Relaxed structures: AlN

In AlN, one Al atom in 18 was replaced by Ge or Cd. All runs used one cell of 36 atoms, in which the atoms and the lattice relaxed.

Ge substituting for Al in AlN (P63mc), 1 in 18, spin-polarized, relaxed in r2SCAN (VASP):
{"group": "R3m", "cell": {"a": 9.337, "c": 15.102}, "sites": [["Al", "3a", 0, 0, 0.6092], ["Al", "3a", 0, 0, 0.9429], ["Al", "9b", 0.1088, 0.5544, 0.1148], ["Al", "9b", 0.1092, 0.5546, 0.7746], ["Al", "9b", 0.111, 0.222, 0.7765], ["Al", "18c", 0.0009, 0.3339, 0.6112], ["Ge", "3a", 0, 0, 0.2791], ["N", "3a", 0, 0, 0.0697], ["N", "3a", 0, 0, 0.4228], ["N", "3a", 0, 0, 0.7372], ["N", "9b", 0.1024, 0.5512, 0.8998], ["N", "9b", 0.1079, 0.5539, 0.2404], ["N", "9b", 0.1105, 0.5552, 0.5704], ["N", "18c", 0.0003, 0.3349, 0.0704]]}

Ge substituting for Al in AlN (P63mc), 1 in 18, spin-polarized, relaxed in LDA (VASP):
{"group": "R3m", "cell": {"a": 9.316, "c": 14.983}, "sites": [["Al", "3a", 0, 0, 0.6101], ["Al", "3a", 0, 0, 0.9437], ["Al", "9b", 0.1089, 0.5545, 0.7754], ["Al", "9b", 0.109, 0.5545, 0.1137], ["Al", "9b", 0.111, 0.222, 0.7769], ["Al", "18c", 0.0015, 0.3335, 0.6111], ["Ge", "3a", 0, 0, 0.2788], ["N", "3a", 0, 0, 0.071], ["N", "3a", 0, 0, 0.4147], ["N", "3a", 0, 0, 0.7378], ["N", "9b", 0.1009, 0.5505, 0.9012], ["N", "9b", 0.1095, 0.5547, 0.2396], ["N", "9b", 0.1107, 0.5554, 0.571], ["N", "18c", 0.0012, 0.3334, 0.404]]}

Cd substituting for Al in AlN (P63mc), 1 in 18, spin-polarized, relaxed in r2SCAN (VASP):
{"group": "R3m", "cell": {"a": 9.378, "c": 15.133}, "sites": [["Al", "3a", 0, 0, 0.276], ["Al", "3a", 0, 0, 0.6104], ["Al", "9b", 0.1074, 0.5537, 0.4415], ["Al", "9b", 0.1088, 0.5544, 0.7811], ["Al", "9b", 0.1109, 0.2219, 0.4435], ["Al", "18c", 0.0027, 0.3339, 0.2782], ["Cd", "3a", 0, 0, 0.9471], ["N", "3a", 0, 0, 0.0903], ["N", "3a", 0, 0, 0.404], ["N", "3a", 0, 0, 0.7379], ["N", "9b", 0.0821, 0.5411, 0.5644], ["N", "9b", 0.1085, 0.5543, 0.9066], ["N", "9b", 0.111, 0.5555, 0.2376], ["N", "18c", 0.0018, 0.3337, 0.0702]]}

Cd substituting for Al in AlN (P63mc), 1 in 18, spin-polarized, relaxed in LDA (VASP):
{"group": "R3m", "cell": {"a": 9.345, "c": 15.028}, "sites": [["Al", "3a", 0, 0, 0.6093], ["Al", "3a", 0, 0, 0.9435], ["Al", "9b", 0.1081, 0.5541, 0.1141], ["Al", "9b", 0.1082, 0.5541, 0.7751], ["Al", "9b", 0.1109, 0.2219, 0.7767], ["Al", "18c", 0.0022, 0.3339, 0.6113], ["Cd", "3a", 0, 0, 0.28], ["N", "3a", 0, 0, 0.0709], ["N", "3a", 0, 0, 0.4233], ["N", "3a", 0, 0, 0.7374], ["N", "9b", 0.0842, 0.5421, 0.8984], ["N", "9b", 0.1087, 0.5543, 0.24], ["N", "9b", 0.1111, 0.5555, 0.5709], ["N", "18c", 0.0016, 0.3338, 0.4037]]}
